Computed properties of LaNiSiN (P4/nmm)

The starting structure is a calculated one, made by putting other elements into a structure from the Materials Project or the Crystallography Open Database and relaxing it with the learned potential PET-OMat.

The geometry is from r2SCAN (our DFT code, 500 eV cutoff) under symmetry constraints. Values from PBEsol (our DFT code) follow a separate relaxation.

Computing times, on virtual CPUs of a shared AMD EPYC server
Method | k-points | One run
r2SCAN (our DFT code) | 10×10×5 | 60 s on 1 CPU
PBEsol (our DFT code) | 10×10×5 | 34 s on 1 CPU
MS-PBEl (VASP) | 10×10×5 | not given
TPSS (VASP) | 10×10×5 | not given
HSE06 (our DFT code) | 8×8×4 | 73 s on 4 CPUs
PBEsol+DMFT (w2dynamics) | 10×10×6 | not given
One run is the wall time to compute the 8-atom cell from scratch, at fixed geometry with those k-points, plus any analysis of its bands, orbitals and charges, which differs between methods. DMFT's k-points and times are for primitive cells, which can have fewer atoms, and one run covers its bands and all the iterations of its loop.

The properties listed below are for a state with no moment on Ni. The resistivity is only the part that phonons cause in a perfect, ordered crystal, by the Boltzmann equation with harmonic phonons and no thermal expansion. In tests, half of 74 compounds measured 1.1 to 2 times r2SCAN's value, or 1.2 to 2.1 times PBEsol's, in part from their defects. A quarter measured more, carbides often several times as much, and a few about a third less than was computed. The mean over directions is the inverse of the mean conductivity, and is near a polycrystal's value.

{"space_group": "P4/nmm (No. 129, origin choice 1)", "abc_angstrom": [3.827, 3.827, 8.327], "angles": [90, 90, 90], "sites": [["N", "2c", 0, 0.5, 0.3617], ["Si", "2c", 0, 0.5, 0.149], ["Ni", "2a", 0, 0, 0], ["La", "2c", 0.5, 0, 0.3391]]}

Method | Formation energy (eV/atom) | Volume per atom (Å³) | Resistivity from phonons at 300 K (mean over directions), in μΩ cm | Bulk modulus (GPa)
r2SCAN | −1.198 | 15.25 | 21.0 | n/a
PBEsol | −1.172 | 14.90 | 20.1 | 151

It has no band gap in r2SCAN. It has none in HSE06 either. Dynamical mean-field theory (PBEsol+DMFT in w2dynamics; U = 8.9 eV and J = 0.93 eV on Ni d; a static U of 6 eV on N p; no 4f states) describes the paramagnet at 600 K. Such results depend on U and J, and some true Mott insulators stay metals. The paramagnet is a Fermi liquid. It has a mass enhancement of 1.1 and no large unscreened d moment.

At 0 K, r2SCAN finds no imaginary vibration in a supercell of 256 atoms.